Relaxed structures: AlGaNb2O8

A uniaxial stress strained AlGaNb2O8 along [001]. Positive strain is tensile. Indices refer to the conventional cell of the ordered crystal (Cm). The atoms and the rest of the lattice relaxed, so that the only stress is the imposed one.

AlGaNb2O8 (Cm), -0.5% uniaxial strain along [001], relaxed in r2SCAN (VASP):
{"group": "Cm", "cell": {"a": 12.325, "b": 3.788, "c": 6.523, "beta": 107.56}, "sites": [["Al", "2a", 0.1953, 0, 0.319], ["Ga", "2a", 0.2945, 0.5, 0.6797], ["Nb", "2a", 0.0993, 0, 0.7372], ["Nb", "2a", 0.3917, 0.5, 0.2698], ["O", "2a", 0.0515, 0, 0.36], ["O", "2a", 0.1314, 0.5, 0.7053], ["O", "2a", 0.1357, 0, 0.0251], ["O", "2a", 0.2307, 0.5, 0.3502], ["O", "2a", 0.2521, 0, 0.6369], ["O", "2a", 0.352, 0, 0.3], ["O", "2a", 0.3561, 0.5, 0.9824], ["O", "2a", 0.4402, 0.5, 0.6345]]}

AlGaNb2O8 (Cm), -0.5% uniaxial strain along [001], relaxed in PBEsol (VASP):
{"group": "Cm", "cell": {"a": 12.343, "b": 3.785, "c": 6.51, "beta": 107.58}, "sites": [["Al", "2a", 0.1952, 0, 0.3185], ["Ga", "2a", 0.2953, 0.5, 0.6814], ["Nb", "2a", 0.0992, 0, 0.7348], ["Nb", "2a", 0.3916, 0.5, 0.2718], ["O", "2a", 0.0512, 0, 0.3608], ["O", "2a", 0.131, 0.5, 0.7043], ["O", "2a", 0.1355, 0, 0.0236], ["O", "2a", 0.2311, 0.5, 0.3499], ["O", "2a", 0.2519, 0, 0.6375], ["O", "2a", 0.3523, 0, 0.3004], ["O", "2a", 0.3562, 0.5, 0.9835], ["O", "2a", 0.4401, 0.5, 0.6335]]}

AlGaNb2O8 (Cm), +0.5% uniaxial strain along [001], relaxed in r2SCAN (VASP):
{"group": "Cm", "cell": {"a": 12.305, "b": 3.781, "c": 6.589, "beta": 108.01}, "sites": [["Al", "2a", 0.1945, 0, 0.3187], ["Ga", "2a", 0.2956, 0.5, 0.6803], ["Nb", "2a", 0.1001, 0, 0.7389], ["Nb", "2a", 0.3909, 0.5, 0.2683], ["O", "2a", 0.0511, 0, 0.3601], ["O", "2a", 0.1323, 0.5, 0.7058], ["O", "2a", 0.1351, 0, 0.0246], ["O", "2a", 0.2302, 0.5, 0.3504], ["O", "2a", 0.2526, 0, 0.6369], ["O", "2a", 0.3513, 0, 0.2995], ["O", "2a", 0.3562, 0.5, 0.9829], ["O", "2a", 0.4406, 0.5, 0.6336]]}

AlGaNb2O8 (Cm), +0.5% uniaxial strain along [001], relaxed in PBEsol (VASP):
{"group": "Cm", "cell": {"a": 12.32, "b": 3.779, "c": 6.575, "beta": 108.05}, "sites": [["Al", "2a", 0.1944, 0, 0.3182], ["Ga", "2a", 0.2963, 0.5, 0.6819], ["Nb", "2a", 0.1001, 0, 0.7364], ["Nb", "2a", 0.3908, 0.5, 0.2704], ["O", "2a", 0.0509, 0, 0.3611], ["O", "2a", 0.1317, 0.5, 0.7047], ["O", "2a", 0.135, 0, 0.023], ["O", "2a", 0.2305, 0.5, 0.35], ["O", "2a", 0.2524, 0, 0.6375], ["O", "2a", 0.3517, 0, 0.3001], ["O", "2a", 0.3562, 0.5, 0.9841], ["O", "2a", 0.4404, 0.5, 0.6326]]}

AlGaNb2O8 (Cm), +1% uniaxial strain along [001], relaxed in r2SCAN (VASP):
{"group": "Cm", "cell": {"a": 12.295, "b": 3.777, "c": 6.622, "beta": 108.22}, "sites": [["Al", "2a", 0.1942, 0, 0.3185], ["Ga", "2a", 0.2961, 0.5, 0.6806], ["Nb", "2a", 0.1005, 0, 0.7397], ["Nb", "2a", 0.3906, 0.5, 0.2676], ["O", "2a", 0.051, 0, 0.3599], ["O", "2a", 0.1325, 0.5, 0.7059], ["O", "2a", 0.1349, 0, 0.0243], ["O", "2a", 0.23, 0.5, 0.3504], ["O", "2a", 0.2529, 0, 0.637], ["O", "2a", 0.351, 0, 0.2995], ["O", "2a", 0.3561, 0.5, 0.9832], ["O", "2a", 0.4408, 0.5, 0.6333]]}

AlGaNb2O8 (Cm), +1% uniaxial strain along [001], relaxed in PBEsol (VASP):
{"group": "Cm", "cell": {"a": 12.313, "b": 3.774, "c": 6.608, "beta": 108.26}, "sites": [["Al", "2a", 0.1938, 0, 0.318], ["Ga", "2a", 0.2971, 0.5, 0.6822], ["Nb", "2a", 0.1006, 0, 0.7373], ["Nb", "2a", 0.3904, 0.5, 0.2696], ["O", "2a", 0.0507, 0, 0.3614], ["O", "2a", 0.1326, 0.5, 0.7057], ["O", "2a", 0.1344, 0, 0.0227], ["O", "2a", 0.2302, 0.5, 0.35], ["O", "2a", 0.2527, 0, 0.6376], ["O", "2a", 0.3509, 0, 0.2993], ["O", "2a", 0.3566, 0.5, 0.9844], ["O", "2a", 0.4407, 0.5, 0.6319]]}

AlGaNb2O8 (Cm), +1% uniaxial strain along [001], other dimensions held, relaxed in r2SCAN (VASP):
{"group": "Cm", "cell": {"a": 12.325, "b": 3.785, "c": 6.622, "beta": 107.95}, "sites": [["Al", "2a", 0.1944, 0, 0.3183], ["Ga", "2a", 0.2958, 0.5, 0.6808], ["Nb", "2a", 0.1002, 0, 0.7395], ["Nb", "2a", 0.3909, 0.5, 0.2678], ["O", "2a", 0.0509, 0, 0.3593], ["O", "2a", 0.1324, 0.5, 0.7061], ["O", "2a", 0.1353, 0, 0.0241], ["O", "2a", 0.2305, 0.5, 0.3509], ["O", "2a", 0.2523, 0, 0.6366], ["O", "2a", 0.3512, 0, 0.2992], ["O", "2a", 0.3559, 0.5, 0.9834], ["O", "2a", 0.4408, 0.5, 0.6339]]}

AlGaNb2O8 (Cm), +1% uniaxial strain along [001], other dimensions held, relaxed in PBEsol (VASP):
{"group": "Cm", "cell": {"a": 12.345, "b": 3.782, "c": 6.608, "beta": 107.99}, "sites": [["Al", "2a", 0.1941, 0, 0.3178], ["Ga", "2a", 0.2967, 0.5, 0.6824], ["Nb", "2a", 0.1001, 0, 0.737], ["Nb", "2a", 0.3908, 0.5, 0.2699], ["O", "2a", 0.0506, 0, 0.3607], ["O", "2a", 0.1321, 0.5, 0.7055], ["O", "2a", 0.1349, 0, 0.0224], ["O", "2a", 0.2308, 0.5, 0.3504], ["O", "2a", 0.2521, 0, 0.6372], ["O", "2a", 0.3514, 0, 0.2994], ["O", "2a", 0.3562, 0.5, 0.9846], ["O", "2a", 0.4407, 0.5, 0.6326]]}
